Relaxed structures: BaS

Biaxial strain was applied to BaS in the (110) plane. Positive strain is tensile. The atoms and the rest of the lattice relaxed, so that the only stress is the imposed one.

BaS (Fm-3m), relaxed in PBE+D3 (VASP):
{"group": "Fm-3m", "cell": {"a": 6.377}, "sites": [["Ba", "4a", 0, 0, 0], ["S", "4b", 0, 0, 0.5]]}

BaS (Fm-3m), relaxed in vdW-DF-cx (SIESTA):
{"group": "Fm-3m", "cell": {"a": 6.372}, "sites": [["Ba", "4a", 0, 0, 0], ["S", "4b", 0, 0, 0.5]]}

BaS (Fm-3m), -0.8% biaxial strain in the (110) plane, relaxed in PBEsol (Quantum ESPRESSO):
{"group": "Immm", "cell": {"a": 4.448, "b": 4.511, "c": 6.29}, "sites": [["Ba", "2a", 0, 0, 0], ["S", "2c", 0, 0, 0.5]]}

BaS (Fm-3m), -0.8% biaxial strain in the (110) plane, relaxed in revTPSS (VASP):
{"group": "Immm", "cell": {"a": 4.5, "b": 4.563, "c": 6.363}, "sites": [["Ba", "2a", 0, 0, 0], ["S", "2c", 0, 0, 0.5]]}

BaS (Fm-3m), -0.8% biaxial strain in the (110) plane, relaxed in vdW-DF-cx (SIESTA):
{"group": "Immm", "cell": {"a": 4.469, "b": 4.534, "c": 6.321}, "sites": [["Ba", "2a", 0, 0, 0], ["S", "2c", 0, 0, 0.5]]}

BaS (Fm-3m), -1.6% biaxial strain in the (110) plane, relaxed in PBEsol (Quantum ESPRESSO):
{"group": "Immm", "cell": {"a": 4.412, "b": 4.539, "c": 6.24}, "sites": [["Ba", "2a", 0, 0, 0], ["S", "2c", 0, 0, 0.5]]}

BaS (Fm-3m), -1.6% biaxial strain in the (110) plane, relaxed in revTPSS (VASP):
{"group": "Immm", "cell": {"a": 4.463, "b": 4.591, "c": 6.312}, "sites": [["Ba", "2a", 0, 0, 0], ["S", "2c", 0, 0, 0.5]]}

BaS (Fm-3m), -1.6% biaxial strain in the (110) plane, relaxed in vdW-DF-cx (SIESTA):
{"group": "Immm", "cell": {"a": 4.433, "b": 4.562, "c": 6.27}, "sites": [["Ba", "2a", 0, 0, 0], ["S", "2c", 0, 0, 0.5]]}

BaS (Fm-3m), -2.4% biaxial strain in the (110) plane, relaxed in PBEsol (Quantum ESPRESSO):
{"group": "Immm", "cell": {"a": 4.376, "b": 4.568, "c": 6.189}, "sites": [["Ba", "2a", 0, 0, 0], ["S", "2c", 0, 0, 0.5]]}

BaS (Fm-3m), -2.4% biaxial strain in the (110) plane, relaxed in PBE+D3 (VASP):
{"group": "Immm", "cell": {"a": 4.401, "b": 4.594, "c": 6.224}, "sites": [["Ba", "2a", 0, 0, 0], ["S", "2c", 0, 0, 0.5]]}

BaS (Fm-3m), -2.4% biaxial strain in the (110) plane, relaxed in revTPSS (VASP):
{"group": "Immm", "cell": {"a": 4.427, "b": 4.619, "c": 6.261}, "sites": [["Ba", "2a", 0, 0, 0], ["S", "2c", 0, 0, 0.5]]}

BaS (Fm-3m), -2.4% biaxial strain in the (110) plane, relaxed in vdW-DF-cx (SIESTA):
{"group": "Immm", "cell": {"a": 4.397, "b": 4.591, "c": 6.219}, "sites": [["Ba", "2a", 0, 0, 0], ["S", "2c", 0, 0, 0.5]]}

BaS (Fm-3m), -2.4% biaxial strain in the (110) plane, other dimensions held, relaxed in PBEsol (Quantum ESPRESSO):
{"group": "Immm", "cell": {"a": 4.376, "b": 4.484, "c": 6.189}, "sites": [["Ba", "2a", 0, 0, 0], ["S", "2c", 0, 0, 0.5]]}

BaS (Fm-3m), -2.4% biaxial strain in the (110) plane, other dimensions held, relaxed in revTPSS (VASP):
{"group": "Immm", "cell": {"a": 4.427, "b": 4.536, "c": 6.261}, "sites": [["Ba", "2a", 0, 0, 0], ["S", "2c", 0, 0, 0.5]]}

BaS (Fm-3m), -2.4% biaxial strain in the (110) plane, other dimensions held, relaxed in vdW-DF-cx (SIESTA):
{"group": "Immm", "cell": {"a": 4.397, "b": 4.506, "c": 6.219}, "sites": [["Ba", "2a", 0, 0, 0], ["S", "2c", 0, 0, 0.5]]}
